Computed properties of BaYAg2 (P4/mmm)

The starting structure is a calculated one from the Alexandria database (agm003166609).

Method
The geometry is from r2SCAN (VASP, 520 eV cutoff) under symmetry constraints. Values from PBEsol (VASP) and the machine-learned potential PET-OMAD-S follow a separate relaxation.

Computing times, on virtual CPUs of a shared Intel Xeon server
Method | k-points | One run
r2SCAN (VASP) | 11×11×5 | not given
r2SCAN (GPAW) | 11×11×5 | 76 s on 8 CPUs
PBEsol (VASP) | 11×11×5 | not given
MS-PBEl (VASP) | 11×11×5 | not given
PET-OMAD-S | n/a | under 1 s on 1 CPU
One run is the wall time to compute the 4-atom cell from scratch, at fixed geometry with those k-points, plus any analysis of its bands, orbitals and charges, which differs between methods.

The Fermi velocity is from interpolated bands, which at times puts it 10 to 20% too low. The density of states is a broadened average over interpolated bands, and can be 20% or more from the value at the Fermi level itself.

Structure
The crystal is tetragonal, P4/mmm (No. 123), with a = 3.800 Å, c = 7.814 Å. Its sites are Y 1b (0, 0, 1/2); Ag 2h (1/2, 1/2, 0.305); Ba 1a (0, 0, 0).

Properties
Formation energy (eV/atom): r2SCAN gives −0.263, PBEsol gives −0.256, PET-OMAD-S gives −0.237
Volume per atom (Å³): r2SCAN gives 28.21, PBEsol gives 26.90, PET-OMAD-S gives 27.04
Bulk modulus (GPa): PBEsol gives 45, PET-OMAD-S gives 41
Density of states at E_F (states/eV per atom): r2SCAN gives 0.83, PBEsol gives 0.84
Shear modulus (GPa): PBEsol gives 20, PET-OMAD-S gives 17
Debye temperature from elasticity (K): PBEsol gives 191, PET-OMAD-S gives 178
Highest phonon at Γ (cm⁻¹): PBEsol gives 135, PET-OMAD-S gives 132
Mean Fermi velocity (10⁵ m/s): r2SCAN gives 4.3, PBEsol gives 4.3

It has no band gap in r2SCAN, and the states at the Fermi level are mainly Y d and Ag p.

Stability
At 0 K, PBEsol finds no imaginary vibration at the zone centre.